Relaxed structures: GeSiS4

In GeSiS4, every Ge atom was replaced by Sn or Pb. Each began in the structure of GeSiS4, and the atoms and the lattice relaxed within its symmetry.

GeSiS4 (I-4), relaxed in LDA (GPAW):
{"group": "I-4", "cell": {"a": 5.382, "c": 8.87}, "sites": [["Ge", "2a", 0, 0, 0], ["S", "8g", 0.2402, 0.7421, 0.629], ["Si", "2d", 0, 0.5, 0.75]]}

GeSiS4 (I-4), relaxed in optB88-vdW (SIESTA) (doubtful: it relaxed to a cell whose proportions differ from the given one's by over 8%):
{"group": "I-4", "cell": {"a": 5.43, "c": 9.307}, "sites": [["Ge", "2a", 0, 0, 0], ["S", "8g", 0.2382, 0.7467, 0.6292], ["Si", "2d", 0, 0.5, 0.75]]}

SnSiS4 (I-4), relaxed in LDA (GPAW):
{"group": "I-4", "cell": {"a": 5.447, "c": 9.314}, "sites": [["S", "8g", 0.2172, 0.753, 0.6321], ["Si", "2d", 0, 0.5, 0.75], ["Sn", "2a", 0, 0, 0]]}

SnSiS4 (I-4), relaxed in optB88-vdW (SIESTA) (doubtful: it relaxed to a cell whose proportions differ from the given one's by over 8%):
{"group": "I-4", "cell": {"a": 5.548, "c": 9.693}, "sites": [["S", "8g", 0.2151, 0.7552, 0.633], ["Si", "2d", 0, 0.5, 0.75], ["Sn", "2a", 0, 0, 0]]}

PbSiS4 (I-4), relaxed in LDA (GPAW) (doubtful: it relaxed to a cell whose proportions differ from the given one's by over 8%):
{"group": "I-4", "cell": {"a": 5.414, "c": 9.646}, "sites": [["Pb", "2a", 0, 0, 0], ["S", "8g", 0.2033, 0.7642, 0.6351], ["Si", "2d", 0, 0.5, 0.75]]}

PbSiS4 (I-4), relaxed in optB88-vdW (SIESTA) (doubtful: it relaxed to a cell whose proportions differ from the given one's by over 8%):
{"group": "I-4", "cell": {"a": 5.564, "c": 10.002}, "sites": [["Pb", "2a", 0, 0, 0], ["S", "8g", 0.1989, 0.7652, 0.6368], ["Si", "2d", 0, 0.5, 0.75]]}

SnSiS4 (I-4), held on the lattice of GeSiS4, relaxed in r2SCAN (VASP):
{"group": "I-4", "cell": {"a": 5.608, "c": 8.848}, "sites": [["S", "8g", 0.2163, 0.7456, 0.6313], ["Si", "2d", 0, 0.5, 0.75], ["Sn", "2a", 0, 0, 0]]}

SnSiS4 (I-4), held on the lattice of GeSiS4, relaxed in PBEsol (VASP):
{"group": "I-4", "cell": {"a": 5.543, "c": 8.795}, "sites": [["S", "8g", 0.2154, 0.7538, 0.6314], ["Si", "2d", 0, 0.5, 0.75], ["Sn", "2a", 0, 0, 0]]}

SnSiS4 (I-4), held on the lattice of GeSiS4, relaxed in LDA (GPAW):
{"group": "I-4", "cell": {"a": 5.382, "c": 8.87}, "sites": [["S", "8g", 0.2152, 0.7635, 0.6313], ["Si", "2d", 0, 0.5, 0.75], ["Sn", "2a", 0, 0, 0]]}

SnSiS4 (I-4), held on the lattice of GeSiS4, relaxed in optB88-vdW (SIESTA) (doubtful: it relaxed to a cell whose proportions differ from the given one's by over 8%):
{"group": "I-4", "cell": {"a": 5.429, "c": 9.307}, "sites": [["S", "8g", 0.2137, 0.7674, 0.6324], ["Si", "2d", 0, 0.5, 0.75], ["Sn", "2a", 0, 0, 0]]}
